Crystal record: Ti2W2Co2CuAg (Pm)

Ti2W2Co2CuAg was modelled from TiWNiCu (Pm; itself made from TiCu by substitution) by replacing Ni by Co, then making a 1 + 1 superlattice of Cu and Ag (001) planes ({100} on the underlying tetragonal axes).

Structure relaxed by PBEsol in a DFT program. Also run on that structure: the hybrid HSE06. Relaxed separately: r2SCAN.

Computing times, on virtual CPUs of a shared Intel Xeon server
Method | k-points | One run
PBEsol | 11×6×6 | 2.4 min on 1 CPU
r2SCAN | 11×6×6 | 2.3 min on 1 CPU
HSE06 | 10×6×6 | 5.4 min on 8 CPUs
One run is the wall time to compute the 8-atom cell from scratch, at fixed geometry with those k-points, plus any analysis of its bands, orbitals and charges, which differs between methods.

The properties listed below are for a state with no moment on Co. HSE06 tends to make a metal's bands too wide and its moments too large, so a GGA is often nearer to measurement. The density of states is a broadened average over interpolated bands, and can be 20% or more from the value at the Fermi level itself.

The crystal is monoclinic (Pm). Its primitive cell in extended XYZ format, in Å:
8
Lattice="0 -3.1437 0 -5.9576 0 0.0185 0.065 0 -5.9205" pbc="T T T"
Ti -2.167 0 -1.531
Ti -3.967 -1.572 -2.914
Co -5.102 0 -1.499
Co -5.077 0 -4.378
Ag -0.634 -1.572 -0.004
Cu -0.64 -1.572 -2.984
W -3.782 -1.572 -5.881
W -2.201 0 -4.417

Property | Method and value
Formation energy (eV/atom) | PBEsol gives 0.093, r2SCAN gives 0.195
Volume per atom (Å³) | PBEsol gives 13.86, r2SCAN gives 14.11
Bulk modulus (GPa) | r2SCAN gives 190
Density of states within 0.4 eV of E_F (states/eV per atom) | PBEsol gives 0.82, HSE06 gives 0.48, r2SCAN gives 0.73
Shear modulus (GPa) | r2SCAN gives 61
Debye temperature from elasticity (K) | r2SCAN gives 324

It has no band gap in PBEsol, and the states at the Fermi level are mainly Co d, W d and Ti d. It has none in HSE06 either. The force field EAM disagrees on the volume per atom, giving 15.13 Å³. The machine-learned potential SevenNet-0 has no result, as it relaxes the crystal to another structure.

At 0 K, PBEsol finds no imaginary vibration at the zone centre. In PBEsol it is unstable against its elements.